Relaxed structures: FeRh2Pt

One point defect at a time was put into FeRh2Pt: Fe vacancy; Rh vacancy; Pt vacancy. The perfect cell has 32 atoms. Its lattice was held, and the atoms relaxed.

FeRh2Pt (P4/mmm), spin-polarized, relaxed in r2SCAN:
{"group": "P4/mmm", "cell": {"a": 3.827, "c": 3.785}, "sites": [["Fe", "1a", 0, 0, 0], ["Pt", "1c", 0.5, 0.5, 0], ["Rh", "2e", 0, 0.5, 0.5]]}

FeRh2Pt (P4/mmm), spin-polarized, relaxed in PBEsol:
{"group": "P4/mmm", "cell": {"a": 3.789, "c": 3.77}, "sites": [["Fe", "1a", 0, 0, 0], ["Pt", "1c", 0.5, 0.5, 0], ["Rh", "2e", 0, 0.5, 0.5]]}

FeRh2Pt (P4/mmm), spin-polarized, relaxed in r2SCAN+rVV10:
{"group": "P4/mmm", "cell": {"a": 3.813, "c": 3.774}, "sites": [["Fe", "1a", 0, 0, 0], ["Pt", "1c", 0.5, 0.5, 0], ["Rh", "2e", 0, 0.5, 0.5]]}

A neutral Fe vacancy in FeRh2Pt (P4/mmm), 32-atom cell, spin-polarized, relaxed in r2SCAN:
{"group": "I4/mmm", "cell": {"a": 7.655, "c": 15.138}, "sites": [["Fe", "2b", 0, 0, 0.5], ["Fe", "4c", 0, 0.5, 0], ["Fe", "4d", 0, 0.5, 0.25], ["Fe", "4e", 0, 0, 0.2491], ["Pt", "8f", 0.25, 0.25, 0.25], ["Pt", "8h", 0.2482, 0.2482, 0], ["Rh", "16n", 0, 0.249, 0.1244], ["Rh", "16n", 0, 0.2501, 0.3752]]}

A neutral Fe vacancy in FeRh2Pt (P4/mmm), 32-atom cell, spin-polarized, relaxed in PBEsol:
{"group": "I4/mmm", "cell": {"a": 7.577, "c": 15.082}, "sites": [["Fe", "2b", 0, 0, 0.5], ["Fe", "4c", 0, 0.5, 0], ["Fe", "4d", 0, 0.5, 0.25], ["Fe", "4e", 0, 0, 0.2487], ["Pt", "8f", 0.25, 0.25, 0.25], ["Pt", "8h", 0.2485, 0.2485, 0], ["Rh", "16n", 0, 0.2493, 0.1245], ["Rh", "16n", 0, 0.25, 0.3752]]}

A neutral Fe vacancy in FeRh2Pt (P4/mmm), 32-atom cell, spin-polarized, relaxed in r2SCAN+rVV10:
{"group": "I4/mmm", "cell": {"a": 7.625, "c": 15.097}, "sites": [["Fe", "2b", 0, 0, 0.5], ["Fe", "4c", 0, 0.5, 0], ["Fe", "4d", 0, 0.5, 0.25], ["Fe", "4e", 0, 0, 0.2492], ["Pt", "8f", 0.25, 0.25, 0.25], ["Pt", "8h", 0.248, 0.248, 0], ["Rh", "16n", 0, 0.2487, 0.1243], ["Rh", "16n", 0, 0.2501, 0.3753]]}

A neutral Rh vacancy in FeRh2Pt (P4/mmm), 32-atom cell, spin-polarized, relaxed in r2SCAN:
{"group": "Immm", "cell": {"a": 7.655, "b": 7.655, "c": 15.138}, "sites": [["Fe", "8m", 0.2477, 0, 0.1236], ["Fe", "8m", 0.2495, 0, 0.3743], ["Pt", "8l", 0, 0.246, 0.1226], ["Pt", "8l", 0, 0.2509, 0.3743], ["Rh", "2b", 0, 0.5, 0.5], ["Rh", "2c", 0, 0, 0.5], ["Rh", "2d", 0, 0.5, 0], ["Rh", "4i", 0, 0, 0.2485], ["Rh", "4j", 0, 0.5, 0.2485], ["Rh", "8k", 0.25, 0.25, 0.25], ["Rh", "8n", 0.2487, 0.25, 0]]}

A neutral Rh vacancy in FeRh2Pt (P4/mmm), 32-atom cell, spin-polarized, relaxed in PBEsol:
{"group": "Immm", "cell": {"a": 7.577, "b": 7.577, "c": 15.082}, "sites": [["Fe", "8m", 0.2463, 0, 0.123], ["Fe", "8m", 0.2499, 0, 0.3746], ["Pt", "8l", 0, 0.2469, 0.1231], ["Pt", "8l", 0, 0.2506, 0.3744], ["Rh", "2b", 0, 0.5, 0.5], ["Rh", "2c", 0, 0, 0.5], ["Rh", "2d", 0, 0.5, 0], ["Rh", "4i", 0, 0, 0.2485], ["Rh", "4j", 0, 0.5, 0.2497], ["Rh", "8k", 0.25, 0.25, 0.25], ["Rh", "8n", 0.2488, 0.2497, 0]]}

A neutral Rh vacancy in FeRh2Pt (P4/mmm), 32-atom cell, spin-polarized, relaxed in r2SCAN+rVV10:
{"group": "Immm", "cell": {"a": 7.625, "b": 7.625, "c": 15.097}, "sites": [["Fe", "8m", 0.2474, 0, 0.1234], ["Fe", "8m", 0.2496, 0, 0.3744], ["Pt", "8l", 0, 0.2458, 0.1226], ["Pt", "8l", 0, 0.2509, 0.3744], ["Rh", "2b", 0, 0.5, 0.5], ["Rh", "2c", 0, 0, 0.5], ["Rh", "2d", 0, 0.5, 0], ["Rh", "4i", 0, 0, 0.2486], ["Rh", "4j", 0, 0.5, 0.2485], ["Rh", "8k", 0.25, 0.25, 0.25], ["Rh", "8n", 0.2486, 0.2495, 0]]}

A neutral Pt vacancy in FeRh2Pt (P4/mmm), 32-atom cell, spin-polarized, relaxed in r2SCAN:
{"group": "I4/mmm", "cell": {"a": 7.655, "c": 15.138}, "sites": [["Fe", "8f", 0.25, 0.25, 0.25], ["Fe", "8h", 0.2468, 0.2468, 0.5], ["Pt", "2a", 0, 0, 0], ["Pt", "4c", 0, 0.5, 0], ["Pt", "4d", 0, 0.5, 0.25], ["Pt", "4e", 0, 0, 0.2515], ["Rh", "16n", 0, 0.2455, 0.3777], ["Rh", "16n", 0, 0.2502, 0.1254]]}

A neutral Pt vacancy in FeRh2Pt (P4/mmm), 32-atom cell, spin-polarized, relaxed in PBEsol:
{"group": "I4/mmm", "cell": {"a": 7.577, "c": 15.082}, "sites": [["Fe", "8f", 0.25, 0.25, 0.25], ["Fe", "8h", 0.2461, 0.2461, 0.5], ["Pt", "2a", 0, 0, 0], ["Pt", "4c", 0, 0.5, 0], ["Pt", "4d", 0, 0.5, 0.25], ["Pt", "4e", 0, 0, 0.2516], ["Rh", "16n", 0, 0.246, 0.3774], ["Rh", "16n", 0, 0.2502, 0.1254]]}

A neutral Pt vacancy in FeRh2Pt (P4/mmm), 32-atom cell, spin-polarized, relaxed in r2SCAN+rVV10:
{"group": "I4/mmm", "cell": {"a": 7.625, "c": 15.097}, "sites": [["Fe", "8f", 0.25, 0.25, 0.25], ["Fe", "8h", 0.2465, 0.2465, 0.5], ["Pt", "2a", 0, 0, 0], ["Pt", "4c", 0, 0.5, 0], ["Pt", "4d", 0, 0.5, 0.25], ["Pt", "4e", 0, 0, 0.2514], ["Rh", "16n", 0, 0.2454, 0.3778], ["Rh", "16n", 0, 0.2502, 0.1253]]}
